Relaxed structures: Ta2NbC3

Films of Ta2NbC3 with (10-10) faces were cut to different thicknesses. Each has the bulk's composition, and bare surfaces. Indices refer to the conventional cell of the ordered crystal (P-3m1). On the cubic axes of the simpler crystal in which Nb and Ta aren't told apart, (10-10) is of the type {211}. The in-plane lattice was held at the bulk's, and all atoms relaxed.

Ta2NbC3 (P-3m1), relaxed in PBEsol (GPAW):
{"group": "P-3m1", "cell": {"a": 3.141, "c": 7.7}, "sites": [["C", "1b", 0, 0, 0.5], ["C", "2d", "1/3", "2/3", 0.8318], ["Nb", "1a", 0, 0, 0], ["Ta", "2d", "1/3", "2/3", 0.3322]]}

The (10-10) surface of Ta2NbC3 (P-3m1), 5.4 Å film, relaxed in PBEsol (GPAW):
12
Lattice="3.1412 0 0 0 7.7004 0 0 0 17.5324" pbc="T T F"
C 0 6.507 6.624
Ta 0 2.51 6.763
C 1.571 3.752 7.357
Nb 1.571 7.555 7.399
Ta 0 5.106 8.12
C 0 1.296 8.364
C 1.571 6.404 9.169
Ta 1.571 2.595 9.412
Nb 0 0.146 10.133
C 0 3.948 10.176
Ta 1.571 5.19 10.769
C 1.571 1.194 10.909

The (10-10) surface of Ta2NbC3 (P-3m1), 8.2 Å film, relaxed in PBEsol (GPAW):
18
Lattice="3.1412 0 0 0 7.7004 0 0 0 20.2518" pbc="T T F"
C 0 6.513 6.645
Ta 0 2.558 6.748
C 1.571 3.78 7.358
Nb 1.571 7.574 7.403
Ta 0 5.136 8.2
C 0 1.328 8.324
C 1.571 6.426 9.171
Ta 1.571 2.546 9.347
Nb 0 0 10.126
C 0 3.85 10.126
Ta 1.571 5.154 10.905
C 1.571 1.274 11.081
C 0 6.373 11.928
Ta 0 2.565 12.052
Nb 1.571 0.126 12.849
C 1.571 3.921 12.894
Ta 0 5.142 13.504
C 0 1.187 13.607

The (10-10) surface of Ta2NbC3 (P-3m1), 10.9 Å film, relaxed in PBEsol (GPAW):
24
Lattice="3.1412 0 0 0 7.7004 0 0 0 22.9712" pbc="T T F"
C 0 6.498 6.647
Ta 0 2.559 6.724
C 1.571 3.789 7.342
Nb 1.571 7.563 7.394
Ta 0 5.121 8.213
C 0 1.316 8.306
C 1.571 6.42 9.187
Ta 1.571 2.56 9.295
Nb 0 0.047 10.102
C 0 3.86 10.13
Ta 1.571 5.143 10.984
C 1.571 1.285 11.062
C 0 6.415 11.91
Ta 0 2.557 11.987
C 1.571 3.841 12.842
Nb 1.571 7.653 12.869
Ta 0 5.14 13.676
C 0 1.28 13.784
C 1.571 6.385 14.666
Ta 1.571 2.579 14.758
Nb 0 0.138 15.577
C 0 3.911 15.629
Ta 1.571 5.141 16.248
C 1.571 1.202 16.325
